Relaxed structures: LaCo4B

In LaCo4B, the spins of the Co atoms were started parallel, alternating in sign from one plane of Co to the next, or absent. The atoms, the lattice and the sizes of the moments relaxed in each state.

LaCo4B (P6/mmm), spins ferromagnetic, relaxed in PBEsol:
{"group": "P6/mmm", "cell": {"a": 5.059, "c": 6.733}, "sites": [["B", "2d", "1/3", "2/3", 0.5], ["Co", "2c", "1/3", "2/3", 0], ["Co", "6i", 0, 0.5, 0.2894], ["La", "1a", 0, 0, 0], ["La", "1b", 0, 0, 0.5]]}

LaCo4B (P6/mmm), no spin, relaxed in PBEsol:
{"group": "P6/mmm", "cell": {"a": 5.002, "c": 6.775}, "sites": [["B", "2d", "1/3", "2/3", 0.5], ["Co", "2c", "1/3", "2/3", 0], ["Co", "6i", 0, 0.5, 0.2859], ["La", "1a", 0, 0, 0], ["La", "1b", 0, 0, 0.5]]}
